Crystal record: MgZnCdSe2Te (P1)

This crystal was derived from MgZn2Se2Te (Cm; itself made from ZnSe by substitution) by replacing 50% of the Zn by Cd in an ordered pattern.

Our DFT code relaxed the cell in PBEsol, with our DFT code's soft PAW datasets, plane waves to 420 eV, Gaussian smearing of 0.02 eV. That geometry also served for G0W0@PBEsol (VASP). A copy was also relaxed with the machine-learned potential PET-OMAD-S.

Computing times, on virtual CPUs of a shared AMD EPYC server
Method | k-points | One run
PBEsol (our DFT code) | 5×5×4 | 2.8 min on 1 CPU
r2SCAN (our DFT code) | 5×5×4 | 86 s on 2 CPUs
TASK (GPAW) | 5×5×4 | not given
sX-LDA (VASP) | 3×3×2 | not given
HSE06 (our DFT code) | 3×3×2 | 70 s on 2 CPUs
G0W0@PBEsol (VASP) | 2×2×2 | not given
PET-OMAD-S | n/a | under 1 s on 1 CPU
One run is the wall time to compute the 12-atom cell from scratch, at fixed geometry with those k-points, plus any analysis of its bands, orbitals and charges, which differs between methods.

The G0W0@PBEsol gap is rough, as its basis and k-mesh aren't fully converged. Spin-orbit coupling is left out of the properties listed below, though the crystal holds Te.

The crystal is triclinic, P1 (No. 1), with a = 7.352 Å, b = 7.370 Å, c = 7.384 Å, α = 60.1°, β = 80.8°, γ = 71.2°. Its sites are Mg (0.991, 0.001, 0.987), (0.492, 0.504, 0.972); Zn (0.996, 0.658, 0.677), (0.513, 0.839, 0.342); Cd (0.495, 0.150, 0.686), (0.011, 0.346, 0.331); Se (0.122, 0.637, 0.976), (0.623, 0.113, 0.020), (0.115, 0.304, 0.679), (0.640, 0.783, 0.659); Te (0.613, 0.474, 0.326), (0.137, 0.941, 0.346).

Band gap (eV): PBEsol gives 1.14, G0W0@PBEsol gives 2.12
Formation energy (eV/atom): PBEsol gives −0.712, PET-OMAD-S gives −0.712
Volume per atom (Å³): PBEsol gives 27.36, PET-OMAD-S gives 27.39
Bulk modulus (GPa): PBEsol gives 49, PET-OMAD-S gives 47

In PBEsol the gap is direct in this ordered cell; the valence edge is mainly Te p and Se p. TASK in the program GPAW disagrees on the band gap, giving 2.79 eV. r2SCAN in our DFT code disagrees on the formation energy, giving −0.914 eV/atom.

At 0 K, PBEsol finds no imaginary vibration at the zone centre.